Relaxed structures: Sn2Mo2S3Se5

In Sn2Mo2S3Se5, every Mo atom was replaced by W or Re. Each began in the structure of Sn2Mo2S3Se5, and the atoms and the lattice relaxed within its symmetry.

Sn2Mo2S3Se5 (P3m1), unstable to distortion according to a learned potential, relaxed in rev-vdW-DF2 (VASP):
{"group": "P3m1", "cell": {"a": 3.576, "c": 23.866}, "sites": [["Mo", "1a", 0, 0, 0.0071], ["Mo", "1a", 0, 0, 0.502], ["S", "1b", "1/3", "2/3", 0.0636], ["S", "1b", "1/3", "2/3", 0.317], ["S", "1b", "1/3", "2/3", 0.5586], ["Se", "1b", "1/3", "2/3", 0.8183], ["Se", "1c", "2/3", "1/3", 0.1821], ["Se", "1c", "2/3", "1/3", 0.4351], ["Se", "1c", "2/3", "1/3", 0.6763], ["Se", "1c", "2/3", "1/3", 0.9401], ["Sn", "1a", 0, 0, 0.2527], ["Sn", "1a", 0, 0, 0.7471]]}

Sn2W2S3Se5 (P3m1), unstable to distortion according to a learned potential, relaxed in r2SCAN+rVV10 (VASP):
{"group": "P3m1", "cell": {"a": 3.568, "c": 24.382}, "sites": [["S", "1b", "1/3", "2/3", 0.0619], ["S", "1b", "1/3", "2/3", 0.3141], ["S", "1b", "1/3", "2/3", 0.557], ["Se", "1b", "1/3", "2/3", 0.8154], ["Se", "1c", "2/3", "1/3", 0.1844], ["Se", "1c", "2/3", "1/3", 0.4374], ["Se", "1c", "2/3", "1/3", 0.6791], ["Se", "1c", "2/3", "1/3", 0.9424], ["Sn", "1a", 0, 0, 0.2523], ["Sn", "1a", 0, 0, 0.7471], ["W", "1a", 0, 0, 0.007], ["W", "1a", 0, 0, 0.502]]}

Sn2W2S3Se5 (P3m1), unstable to distortion according to a learned potential, relaxed in rev-vdW-DF2 (VASP):
{"group": "P3m1", "cell": {"a": 3.575, "c": 24.093}, "sites": [["S", "1b", "1/3", "2/3", 0.063], ["S", "1b", "1/3", "2/3", 0.3166], ["S", "1b", "1/3", "2/3", 0.5577], ["Se", "1b", "1/3", "2/3", 0.8175], ["Se", "1c", "2/3", "1/3", 0.183], ["Se", "1c", "2/3", "1/3", 0.4357], ["Se", "1c", "2/3", "1/3", 0.677], ["Se", "1c", "2/3", "1/3", 0.941], ["Sn", "1a", 0, 0, 0.2529], ["Sn", "1a", 0, 0, 0.7471], ["W", "1a", 0, 0, 0.007], ["W", "1a", 0, 0, 0.5017]]}
